Relaxed structures: Nb3Pt

In Nb3Pt, one Pt atom in 8 was replaced by Sc or Zr. All runs used one cell of 32 atoms, in which the atoms and the lattice relaxed.

Sc substituting for Pt in Nb3Pt (Pm-3n), 1 in 8, relaxed in r2SCAN (VASP):
{"group": "Im-3", "cell": {"a": 10.377}, "sites": [["Nb", "24g", 0, 0.1285, 0.251], ["Nb", "24g", 0, 0.3764, 0.2516], ["Pt", "6b", 0, 0, 0.5], ["Pt", "8c", 0.25, 0.25, 0.25], ["Sc", "2a", 0, 0, 0]]}

Sc substituting for Pt in Nb3Pt (Pm-3n), 1 in 8, relaxed in PBEsol (GPAW):
{"group": "Im-3", "cell": {"a": 10.291}, "sites": [["Nb", "24g", 0, 0.1279, 0.2519], ["Nb", "24g", 0, 0.3759, 0.2513], ["Pt", "6b", 0, 0, 0.5], ["Pt", "8c", 0.25, 0.25, 0.25], ["Sc", "2a", 0, 0, 0]]}

Zr substituting for Pt in Nb3Pt (Pm-3n), 1 in 8, relaxed in r2SCAN (VASP):
{"group": "Im-3", "cell": {"a": 10.386}, "sites": [["Nb", "24g", 0, 0.1272, 0.2532], ["Nb", "24g", 0, 0.3761, 0.2515], ["Pt", "6b", 0, 0, 0.5], ["Pt", "8c", 0.25, 0.25, 0.25], ["Zr", "2a", 0, 0, 0]]}

Zr substituting for Pt in Nb3Pt (Pm-3n), 1 in 8, relaxed in PBEsol (GPAW):
{"group": "Im-3", "cell": {"a": 10.3}, "sites": [["Nb", "24g", 0, 0.127, 0.2536], ["Nb", "24g", 0, 0.3758, 0.2513], ["Pt", "6b", 0, 0, 0.5], ["Pt", "8c", 0.25, 0.25, 0.25], ["Zr", "2a", 0, 0, 0]]}
